Relaxed structures: FeIr2Pd

Films of FeIr2Pd with (11-20) faces were cut to different thicknesses. Each has the bulk's composition, and bare surfaces. Indices refer to the conventional cell of the ordered crystal (R3m). The in-plane lattice was held at the bulk's, and all atoms relaxed.

FeIr2Pd (R3m), spin-polarized, relaxed in r2SCAN (doubtful):
{"group": "R3m", "cell": {"a": 2.707, "c": 26.228}, "sites": [["Fe", "3a", 0, 0, 0], ["Ir", "3a", 0, 0, 0.5877], ["Ir", "3a", 0, 0, 0.7455], ["Pd", "3a", 0, 0, 0.1667]]}

The (11-20) surface of FeIr2Pd (R3m), 4.0 Å film, spin-polarized, relaxed in PBEsol:
12
Lattice="8.7331 0.0044 0 -0.8258 4.571 0 0 0 15.6842" pbc="T T F"
Pd 3.791 3.09 6.468
Ir 6.581 0.396 6.624
Ir 1.868 1.204 6.616
Fe -0.378 2.131 6.636
Pd 4.23 0.813 7.842
Ir 6.183 2.676 7.842
Ir 1.44 3.504 7.842
Fe 7.905 4.529 7.842
Fe -0.378 2.131 9.048
Ir 6.581 0.396 9.06
Ir 1.868 1.204 9.068
Pd 3.791 3.09 9.216

The (11-20) surface of FeIr2Pd (R3m), 4.0 Å film, spin-polarized, relaxed in r2SCAN (doubtful):
12
Lattice="8.8812 0.0162 0 -0.8337 4.6145 0 0 0 15.6842" pbc="T T F"
Pd 3.877 3.135 6.467
Ir 6.675 0.403 6.617
Ir 1.912 1.242 6.613
Fe -0.383 2.134 6.606
Pd 4.289 0.829 7.842
Ir 6.3 2.695 7.842
Ir 1.458 3.551 7.842
Fe 8.045 4.565 7.842
Ir 6.675 0.403 9.067
Ir 1.912 1.242 9.071
Fe -0.383 2.134 9.078
Pd 3.877 3.135 9.217

The (11-20) surface of FeIr2Pd (R3m), 5.4 Å film, spin-polarized, relaxed in PBEsol:
16
Lattice="8.7331 0.0044 0 -0.8258 4.571 0 0 0 17.0263" pbc="T T F"
Pd 3.814 3.09 6.41
Fe 8.35 2.111 6.596
Ir 6.593 0.403 6.746
Ir 1.837 1.18 6.722
Ir 6.171 2.702 7.648
Ir 1.455 3.473 7.671
Pd 4.22 0.806 7.795
Fe -0.818 4.536 7.92
Fe -0.405 2.251 9.107
Pd 3.808 3.092 9.232
Ir 6.584 0.416 9.378
Ir 1.868 1.187 9.356
Ir 6.18 2.689 10.28
Ir 1.424 3.465 10.305
Fe 7.937 4.397 10.43
Pd 4.227 0.804 10.616

The (11-20) surface of FeIr2Pd (R3m), 5.4 Å film, spin-polarized, relaxed in r2SCAN:
16
Lattice="8.8812 0.0162 0 -0.8337 4.6145 0 0 0 17.0263" pbc="T T F"
Pd 3.884 3.134 6.381
Fe 8.485 2.127 6.576
Ir 6.695 0.407 6.764
Ir 1.871 1.216 6.755
Ir 6.259 2.728 7.615
Ir 1.511 3.526 7.629
Pd 4.296 0.828 7.795
Fe -0.816 4.556 7.924
Fe -0.399 2.248 9.102
Pd 3.879 3.135 9.231
Ir 6.676 0.421 9.411
Ir 1.928 1.219 9.397
Ir 6.278 2.714 10.262
Ir 1.454 3.523 10.272
Fe 8.068 4.434 10.451
Pd 4.301 0.827 10.645

The (11-20) surface of FeIr2Pd (R3m), 6.7 Å film, spin-polarized, relaxed in PBEsol:
20
Lattice="8.7331 0.0044 0 -0.8258 4.571 0 0 0 18.3684" pbc="T T F"
Pd 3.804 3.063 6.428
Ir 1.857 1.178 6.641
Fe -0.38 2.143 6.633
Ir 6.586 0.401 6.659
Pd 4.235 0.787 7.753
Ir 6.191 2.69 7.765
Ir 1.432 3.457 7.766
Fe 7.904 4.564 7.87
Ir 6.613 0.408 9.184
Ir 1.855 1.125 9.184
Fe -0.4 2.295 9.184
Pd 3.781 3.069 9.184
Fe 7.904 4.564 10.498
Pd 4.235 0.787 10.615
Ir 6.191 2.69 10.603
Ir 1.432 3.457 10.603
Ir 6.586 0.401 11.71
Ir 1.857 1.178 11.727
Fe -0.38 2.143 11.735
Pd 3.804 3.063 11.94

The (11-20) surface of FeIr2Pd (R3m), 6.7 Å film, spin-polarized, relaxed in r2SCAN:
20
Lattice="8.8812 0.0162 0 -0.8337 4.6145 0 0 0 18.3684" pbc="T T F"
Pd 3.873 3.109 6.402
Ir 6.664 0.405 6.646
Ir 1.923 1.214 6.633
Fe -0.375 2.126 6.595
Pd 4.307 0.808 7.745
Ir 6.293 2.721 7.714
Ir 1.463 3.5 7.735
Fe 8.043 4.614 7.849
Ir 6.72 0.428 9.184
Ir 1.892 1.127 9.184
Fe -0.411 2.334 9.184
Pd 3.855 3.108 9.184
Fe 8.043 4.614 10.52
Pd 4.307 0.808 10.623
Ir 1.463 3.5 10.634
Ir 6.293 2.721 10.654
Ir 6.664 0.405 11.722
Ir 1.923 1.214 11.735
Fe -0.375 2.126 11.774
Pd 3.873 3.109 11.966

The (11-20) surface of FeIr2Pd (R3m), 8.1 Å film, spin-polarized, relaxed in PBEsol:
24
Lattice="8.7331 0.0044 0 -0.8258 4.571 0 0 0 19.7105" pbc="T T F"
Pd 3.806 3.062 6.418
Ir 1.855 1.179 6.639
Ir 6.589 0.398 6.665
Fe -0.376 2.135 6.656
Pd 4.232 0.782 7.73
Ir 6.186 2.686 7.825
Ir 1.438 3.461 7.818
Fe 7.906 4.555 7.871
Ir 6.619 0.413 9.2
Ir 1.838 1.132 9.184
Fe -0.41 2.296 9.184
Pd 3.799 3.063 9.174
Fe 0.003 0.01 10.526
Pd 4.211 0.777 10.536
Ir 6.206 2.699 10.511
Ir 1.425 3.418 10.526
Fe 8.319 2.269 11.839
Ir 6.599 0.401 11.886
Ir 1.851 1.175 11.892
Pd 3.819 3.068 11.98
Ir 6.176 2.684 13.046
Ir 1.442 3.464 13.071
Fe -0.788 4.421 13.055
Pd 4.219 0.777 13.292

The (11-20) surface of FeIr2Pd (R3m), 8.1 Å film, spin-polarized, relaxed in r2SCAN:
24
Lattice="8.8812 0.0162 0 -0.8337 4.6145 0 0 0 19.7105" pbc="T T F"
Pd 3.885 3.101 6.393
Ir 6.667 0.4 6.644
Ir 1.912 1.207 6.626
Fe -0.379 2.123 6.625
Pd 4.301 0.801 7.713
Ir 6.286 2.714 7.801
Ir 1.477 3.503 7.797
Fe 8.047 4.609 7.872
Ir 6.71 0.424 9.182
Ir 1.891 1.159 9.177
Fe -0.414 2.323 9.19
Pd 3.871 3.105 9.164
Fe 0.003 0.016 10.52
Pd 4.287 0.797 10.546
Ir 6.293 2.731 10.528
Ir 1.474 3.466 10.534
Fe 8.464 2.301 11.839
Ir 6.702 0.407 11.91
Ir 1.894 1.195 11.914
Pd 3.884 3.108 11.998
Ir 6.25 2.707 13.067
Ir 1.495 3.514 13.085
Fe -0.796 4.43 13.086
Pd 4.302 0.794 13.317
